Cr4InAlC2 (P-6m2)

The starting structure is a calculated one from the Open Quantum Materials Database.

How was it computed?
The geometry is from PBEsol (our DFT code, 420 eV cutoff) under symmetry constraints. Single-point runs followed with the hybrid HSE06 (our DFT code) and r2SCAN (VASP). Values from the machine-learned potential MACE-MPA-0 follow a separate relaxation.

Computing times, on virtual CPUs of a shared Intel Xeon server
Method | k-points | One run
PBEsol (our DFT code) | 16×16×3 | 75 s on 1 CPU
r2SCAN (VASP) | 16×16×3 | not given
HSE06 (our DFT code) | 15×15×3 | 96 s on 8 CPUs
MACE-MPA-0 | n/a | under 1 s on 1 CPU
PBEsol+DMFT (w2dynamics) | 14×14×4 | not given
One run is the wall time to compute the 8-atom cell from scratch, at fixed geometry with those k-points, plus any analysis of its bands, orbitals and charges, which differs between methods. DMFT's k-points and times are for primitive cells, which can have fewer atoms, and one run covers its bands and all the iterations of its loop.

The properties listed below are for a state with no moment on Cr. The formation energy's elemental references include diamond-cubic C. HSE06 tends to make a metal's bands too wide and its moments too large, so a GGA is often nearer to measurement. The density of states is a broadened average over interpolated bands, and can be 20% or more from the value at the Fermi level itself.

Where are the atoms?
The crystal is hexagonal (P-6m2). Its primitive cell in fractional coordinates:
a, b, c = 2.873, 2.873, 12.835 Å; α, β, γ = 90°, 90°, 120°
C 0.6667 0.3333 0.2576
C 0.6667 0.3333 0.7424
Al 0.3333 0.6667 0.5
Cr 0 0 0.3386
Cr 0 0 0.6614
Cr 0.3333 0.6667 0.1781
Cr 0.3333 0.6667 0.8219
In 0 0 0

What is known of its stability?
At 0 K, PBEsol finds no imaginary vibration at the zone centre.

What does the calculation predict?
Formation energy (eV/atom): PBEsol gives −0.116, MACE-MPA-0 gives −0.084
Volume per atom (Å³): PBEsol gives 11.47, MACE-MPA-0 gives 11.90
Bulk modulus (GPa): PBEsol gives 190, MACE-MPA-0 gives 158
Density of states at E_F (states/eV per atom): PBEsol gives 0.89, HSE06 gives 0.32, r2SCAN gives 0.75
Shear modulus (GPa): PBEsol gives 124, MACE-MPA-0 gives 89
Debye temperature from elasticity (K): PBEsol gives 627, MACE-MPA-0 gives 535
Highest phonon at Γ (cm⁻¹): PBEsol gives 686, MACE-MPA-0 gives 495

It has no band gap in PBEsol, and the states at the Fermi level are mainly Cr d. It has none in HSE06 either. Dynamical mean-field theory (PBEsol+DMFT in w2dynamics; U = 4.5 eV and J = 0.7 eV on Cr d) describes the paramagnet at 600 K. Such results depend on U and J. The paramagnet is a Fermi liquid. It has a mass enhancement of 1.4 and no large unscreened d moment.